BaZnCd2O4 (P4/mmm)

This crystal was built from SrCaCd2O4 (P4/mmm; itself made from CaCuO2 by substitution) by replacing Sr by Ba, then replacing Ca by Zn.

PBEsol: plane-wave DFT (VASP), gave the structure
MACE-MPA-0: machine-learned potential, relaxed for itself

Computing times, on virtual CPUs of a shared server
Method | k-points | One run
PBEsol (VASP) | 8×8×5 | 2.6 min on 1 CPU
MACE-MPA-0 | n/a | under 1 s on 1 CPU
One run is the wall time to compute the 8-atom cell from scratch, at fixed geometry with those k-points, plus any analysis of its bands, orbitals and charges, which differs between methods.

A machine-learned potential finds that this structure, once disturbed, distorts and gains at least 346 meV per atom. The density of states is a broadened average over interpolated bands, and can be 20% or more from the value at the Fermi level itself.

The crystal is tetragonal (P4/mmm). Its primitive cell in extended XYZ format, in Å:
8
Lattice="4.2905 0 0 0 4.2905 0 0 0 6.5732" pbc="T T T"
O 2.145 0 5.113
O 0 2.145 5.113
O 2.145 0 1.461
O 0 2.145 1.461
Zn 2.145 2.145 0
Ba 2.145 2.145 3.287
Cd 0 0 5.141
Cd 0 0 1.433

At 0 K, MACE-MPA-0 finds it unstable, with imaginary vibration at the zone centre (down to 174i cm⁻¹).

Property | Method and value
Formation energy (eV/atom) | PBEsol gives −1.115, MACE-MPA-0 gives −1.228
Volume per atom (Å³) | PBEsol gives 15.13, MACE-MPA-0 gives 15.61
Density of states at E_F (states/eV per atom) | PBEsol gives 0.10

It has no band gap in PBEsol, and the states at the Fermi level are mainly O p and Cd d.